LiSrZnF6 (P312)

The starting structure is a calculated one from the Alexandria database (agm005071876).

Our DFT code relaxed the cell in r2SCAN, with our DFT code's soft PAW datasets, plane waves to 500 eV, Gaussian smearing of 0.1 eV. A copy was also relaxed with the hybrid HSE06 (our DFT code), PBEsol (our DFT code) and the machine-learned potential PET-MAD-S 1.6.

Computing times, on virtual CPUs of a shared AMD EPYC server
Method | k-points | One run
r2SCAN (our DFT code) | 7×7×6 | 42 s on 1 CPU
PBEsol (our DFT code) | 7×7×6 | 22 s on 1 CPU
rSCAN (Quantum ESPRESSO) | 7×7×6 | not given
HSE06 (our DFT code) | 7×7×6 | 81 s on 4 CPUs
PET-MAD-S 1.6 | n/a | under 1 s on 1 CPU
One run is the wall time to compute the 9-atom cell from scratch, at fixed geometry with those k-points, plus any analysis of its bands, orbitals and charges, which differs between methods.

HSE06 tends to make a metal's bands too wide and its moments too large, so a GGA is often nearer to measurement. The density of states is a broadened average over interpolated bands, and can be 20% or more from the value at the Fermi level itself. A review of the runs doubts the band gap and density of states, as a missing or small moment may come from starting with too little spin, or none.

The crystal is trigonal, P312 (No. 149), with a = 5.133 Å, c = 5.235 Å. Its sites are Li 1a (0, 0, 0); F 6l (0.3414, 0.2979, 0.212); Zn 1e (2/3, 1/3, 0); Sr 1d (1/3, 2/3, 1/2).

At 0 K, r2SCAN finds no imaginary vibration at the zone centre, though HSE06 finds it unstable, with imaginary vibration at the zone centre (down to 395i cm⁻¹).

Property | Method and value
Formation energy (eV/atom) | r2SCAN gives −2.934, HSE06 gives −2.703, PBEsol gives −2.708, PET-MAD-S 1.6 gives −2.974
Volume per atom (Å³) | r2SCAN gives 13.27, HSE06 gives 13.56, PBEsol gives 13.28, PET-MAD-S 1.6 gives 13.37
Bulk modulus (GPa) | PBEsol gives 57, PET-MAD-S 1.6 gives 57
Density of states at E_F (states/eV per atom) | r2SCAN gives 1.04, HSE06 gives 0.92, PBEsol gives 1.05
Shear modulus (GPa) | PBEsol gives 21, PET-MAD-S 1.6 gives 26
Debye temperature from elasticity (K) | PBEsol gives 332, PET-MAD-S 1.6 gives 367
Highest phonon at Γ (cm⁻¹) | r2SCAN gives 465, HSE06 gives 448, PBEsol gives 450, PET-MAD-S 1.6 gives 466

It has no band gap in r2SCAN, and the states at the Fermi level are mainly F p and Zn d. It has none in HSE06 either.